Relaxed structures: MgIrAgIn

Films of MgIrAgIn with (110) faces were cut to different thicknesses. Each has the bulk's composition, and bare surfaces. The in-plane lattice was held at the bulk's, and all atoms relaxed.

The (110) surface of MgIrAgIn (F-43m), 4.6 Å film, relaxed in r2SCAN:
8
Lattice="6.481 0 0 0 4.5828 0 0 0 15.2801" pbc="T T F"
Mg 3.418 2.291 6.337
In 6.325 2.291 6.326
Ag 1.526 0 6.493
Ir 4.934 0 6.952
Ir 1.694 2.291 8.328
Ag 4.766 2.291 8.787
Mg 0.178 0 8.943
In 3.084 0 8.954

The (110) surface of MgIrAgIn (F-43m), 4.6 Å film, relaxed in PBEsol:
8
Lattice="6.4491 0 0 0 4.5602 0 0 0 15.2801" pbc="T T F"
Mg 3.388 2.28 6.308
In 6.307 2.28 6.324
Ag 1.503 0 6.537
Ir 4.924 0 6.942
Ir 1.7 2.28 8.338
Ag 4.728 2.28 8.743
Mg 0.164 0 8.972
In 3.082 0 8.956

The (110) surface of MgIrAgIn (F-43m), 6.8 Å film, relaxed in r2SCAN:
12
Lattice="6.481 0 0 0 4.5828 0 0 0 17.5602" pbc="T T F"
Mg 3.322 2.291 6.439
In 6.397 2.291 6.379
Ag 1.584 0 6.497
Ir 4.904 0 6.675
Mg 0.015 0 8.78
In 3.208 0 8.78
Ir 1.605 2.291 8.78
Ag 4.886 2.291 8.78
Ir 4.904 0 10.885
Ag 1.584 0 11.063
Mg 3.322 2.291 11.121
In 6.397 2.291 11.181

The (110) surface of MgIrAgIn (F-43m), 6.8 Å film, relaxed in PBEsol:
12
Lattice="6.4491 0 0 0 4.5602 0 0 0 17.5602" pbc="T T F"
Mg 3.301 2.28 6.422
In 6.374 2.28 6.398
Ag 1.575 0 6.525
Ir 4.881 0 6.686
Mg 0.016 0 8.78
In 3.193 0 8.78
Ir 1.6 2.28 8.78
Ag 4.849 2.28 8.78
Ir 4.881 0 10.875
Ag 1.575 0 11.036
Mg 3.301 2.28 11.138
In 6.374 2.28 11.162

The (110) surface of MgIrAgIn (F-43m), 9.1 Å film, relaxed in r2SCAN:
16
Lattice="6.481 0 0 0 4.5828 0 0 0 19.8403" pbc="T T F"
In 6.375 2.291 6.245
Mg 3.34 2.291 6.409
Ag 1.514 0 6.568
Ir 4.95 0 6.732
Ir 1.596 2.291 8.657
Ag 4.915 2.291 8.731
In 3.239 0 8.798
Mg 6.475 0 8.895
Mg 3.235 2.291 10.946
In 6.48 2.291 11.042
Ag 1.674 0 11.11
Ir 4.837 0 11.184
Ir 1.709 2.291 13.108
Ag 4.755 2.291 13.273
Mg 0.099 0 13.431
In 3.135 0 13.595

The (110) surface of MgIrAgIn (F-43m), 9.1 Å film, relaxed in PBEsol:
16
Lattice="6.4491 0 0 0 4.5602 0 0 0 19.8403" pbc="T T F"
In 6.351 2.28 6.257
Mg 3.316 2.28 6.397
Ag 1.503 0 6.609
Ir 4.929 0 6.75
Ir 1.59 2.28 8.651
Ag 4.887 2.28 8.717
In 3.226 0 8.817
Mg 6.443 0 8.913
Mg 3.219 2.28 10.927
In 0.001 2.28 11.024
Ag 1.662 0 11.124
Ir 4.815 0 11.189
Ir 1.705 2.28 13.09
Ag 4.728 2.28 13.231
Mg 0.091 0 13.443
In 3.127 0 13.583
